Trigonal BaCaRe2H18 from first principles

BaCaRe2H18 was built from SrReH9 (P63/mmc; itself made from BaReH9 by substitution) by replacing Sr by Ca, then replacing 50% of the Ca by Ba in an ordered pattern.

The geometry is from PBE (VASP, 520 eV cutoff) under symmetry constraints. Single-point runs followed with the hybrid HSE06@PBE (GPAW) and PBEsol+SOC (GPAW). Values from the machine-learned potential PET-OMAD-S follow a separate relaxation.

The crystal is trigonal, P-3m1 (No. 164), with a = 5.070 Å, c = 9.298 Å. Its sites are H 6i (0.0617, 0.5308, 0.103), 6i (0.0520, 0.5260, 0.363), 6i (0.1424, 0.2847, 0.231); Ba 1b (0, 0, 1/2); Ca 1a (0, 0, 0); Re 2d (1/3, 2/3, 0.234).

At 0 K, PBE finds no imaginary vibration at the zone centre, though PBE in the program ABINIT finds a vibration that is very soft or unstable.

Property | Method and value
Band gap (eV) | PBE gives 3.57, HSE06@PBE gives 4.72, PBEsol+SOC gives 3.01
Formation energy (eV/atom) | PBE gives −0.235, PET-OMAD-S gives −0.309
Volume per atom (Å³) | PBE gives 9.41, PET-OMAD-S gives 8.90
Bulk modulus (GPa) | PBE gives 35
Harmonic-mean electron mass (m_e) | PBE gives 1.553, PBEsol+SOC gives 1.432
Harmonic-mean hole mass (m_e) | PBE gives 0.68, PBEsol+SOC gives 0.56
Shear modulus (GPa) | PBE gives 8

In PBE the gap is direct; the valence edge is mainly H s and Re p; the conduction edge is mainly Re d.

Computing times, on virtual CPUs of a shared server
Method | k-points | One run
PBE (VASP) | 5×5×3 | not given
PBEsol+SOC (GPAW) | 5×5×3 | 2.3 min on 2 CPUs
r2SCAN (GPAW) | 5×5×3 | 3.1 min on 4 CPUs
HSE06@PBE (GPAW) | 3×3×2 | 1.8 min on 2 CPUs
One run is the wall time to compute the 22-atom cell from scratch, at fixed geometry with those k-points, plus any analysis of its bands, orbitals and charges, which differs between methods.